Crystal record: Ca2Fe3O5 (C2/m)

The starting structure is that of Sr2Cu3O5 (Immm), with Cu replaced by Fe, and Sr replaced by Ca.

VASP relaxed the atoms and the lattice in PBE+U, with PBE PAW potentials (O, Ca_pv, Fe_pv), a 520 eV cutoff, Gaussian smearing of 0.05 eV, U = 5.3 eV on Fe d and 5×5×5 k-points along the computed cell's own vectors. r2SCAN was run once at that geometry, with no U, from the same starting spins. The spins are collinear and spin–orbit coupling is left out, so no moment has an orbital part. An atom's moment is the part within a sphere round it, so the atoms' moments needn't add up to the cell's. In a test, such moments on V to Ni lay typically 0.2 to 0.4 μB from measured ordered moments. In a test, a search of spin orders like the one below ended with antiparallel spins for three in four known antiferromagnets, and with parallel ones for seven in eight ferromagnets.

Computing times, on virtual CPUs of a shared server
Method | k-points | Work | Runs | Total CPU time
PBE+U (VASP) | 5×5×5 | 1 cell of 20 atoms, relaxed | 9 | 7.8 h
r2SCAN (VASP) | 5×5×5 | 1 cell of 20 atoms, fixed geometry | 1 | 1.7 h
A total includes any relaxation, mostly from another method's geometry, and further runs for band edges, spin states, other properties or references, whose cells and meshes can differ.

A machine-learned potential finds that the relaxed structure, once disturbed, distorts and gains about 54 meV per atom or more. The relaxed crystal lies within 0.1 Å of the higher symmetry Immm. In a test of crystals so near a higher symmetry, about one in twenty had stopped over 1 meV per atom short of its minimum. The PBE+U formation energy is against the pure elements, each relaxed by the same method but with no U on Fe. It includes the fitted corrections of Wang et al. (2021) that the Materials Project uses: −0.687 eV for each O and −2.256 eV for each Fe. In a test on known compounds, such values lay typically 0.05 eV per atom from measured enthalpies, and over 0.18 in one case of ten. It doesn't show whether the crystal is stable against other compounds.

The crystal is monoclinic (C2/m). Its 20-atom cell in extended XYZ format, in Å:
20
Lattice="3.2144 -4.0429 0 3.1826 4.0177 0 -1.6072 2.0215 9.6158" pbc="T T T"
O 0 0 1.979
O 1.607 -2.021 7.637
O 3.206 -2.028 0
O 1.599 -0.006 5.647
O 3.191 2.003 3.969
O 3.199 -0.013 1.979
O 1.591 2.009 7.637
O 3.191 2.003 0
O 1.583 4.024 5.647
O 3.206 -2.028 3.969
Ca 0 0 7.652
Ca 1.607 -2.021 1.964
Ca 3.199 -0.013 7.652
Ca 1.591 2.009 1.964
Fe 0 0 0
Fe 1.607 -2.021 5.621
Fe 0 0 3.994
Fe 3.199 -0.013 0
Fe 1.591 2.009 5.621
Fe 3.199 -0.013 3.994

Spin moments in μB, in the same order of atoms:
PBE+U: 0.00 0.00 0.00 0.00 0.00 0.00 0.00 0.00 0.00 0.00 0.00 0.00 0.00 0.00 3.67 −3.68 −3.68 −3.67 3.68 3.68
r2SCAN: 0.00 0.00 0.00 0.00 0.00 0.00 0.00 0.00 0.00 0.00 0.01 0.01 −0.01 −0.01 3.52 −3.54 −3.54 −3.52 3.54 3.54

Property | Method and value
Net spin moment of the 20-atom cell | PBE+U gives 0.00 μB, r2SCAN gives 0.00 μB
Formation energy | PBE+U gives −2.150 eV/atom
Volume | PBE+U gives 12.40 Å³ per atom

In PBE+U the state given has antiparallel spins that cancel, and a gap at the computed k-points. Its spins started with sizes of 5 μB on Fe. The cell was doubled to hold this order. The crystal was first relaxed from a start with parallel spins, and two other patterns of signs were then tried at that geometry. The lower lay 66 meV per atom of Fe below the first state, so it was relaxed in its turn and is the one given. The first had parallel spins, with a net moment of 24.00 μB for this cell. An order that wasn't tried may lie lower. The relaxation kept the symmetry of the atoms and their starting spins. Any distortions of under 0.02 Å were then averaged out. The crystal started in the space group Immm and ended in C2/m. That change may belong to this one state at 0 K, and need not be seen in a sample.